Relaxed structures: CdZn2S2Se

In CdZn2S2Se, one Cd atom in 4 was replaced by Li or Al. All runs used one cell of 24 atoms, in which the atoms and the lattice relaxed.

Li substituting for Cd in CdZn2S2Se (P3m1), 1 in 4, relaxed in PBEsol (VASP):
{"group": "P3m1", "cell": {"a": 7.728, "c": 9.896}, "sites": [["Cd", "3d", 0.0129, 0.5064, 0.3198], ["Li", "1a", 0, 0, 0.299], ["S", "1a", 0, 0, 0.0661], ["S", "1b", "1/3", "2/3", 0.7542], ["S", "3d", 0.0003, 0.5001, 0.0663], ["S", "3d", 0.3338, 0.1669, 0.7572], ["Se", "1c", "2/3", "1/3", 0.4384], ["Se", "3d", 0.1513, 0.3027, 0.4369], ["Zn", "1b", "1/3", "2/3", 0.9902], ["Zn", "1c", "2/3", "1/3", 0.6861], ["Zn", "3d", 0.1665, 0.3331, 0.6822], ["Zn", "3d", 0.3284, 0.1642, 0.9928]]}

Al substituting for Cd in CdZn2S2Se (P3m1), 1 in 4, relaxed in PBEsol (VASP):
{"group": "P3m1", "cell": {"a": 7.884, "c": 9.777}, "sites": [["Al", "1a", 0, 0, 0.327], ["Cd", "3d", 0.5048, 0.0096, 0.3119], ["S", "1a", 0, 0, 0.09], ["S", "1b", "1/3", "2/3", 0.7402], ["S", "3d", 0.0032, 0.5016, 0.0575], ["S", "3d", 0.3289, 0.1644, 0.7587], ["Se", "1c", "2/3", "1/3", 0.4469], ["Se", "3d", 0.1593, 0.3185, 0.4278], ["Zn", "1b", "1/3", "2/3", 0.9811], ["Zn", "1c", "2/3", "1/3", 0.6978], ["Zn", "3d", 0.1642, 0.3285, 0.6853], ["Zn", "3d", 0.3331, 0.1666, 0.9978]]}
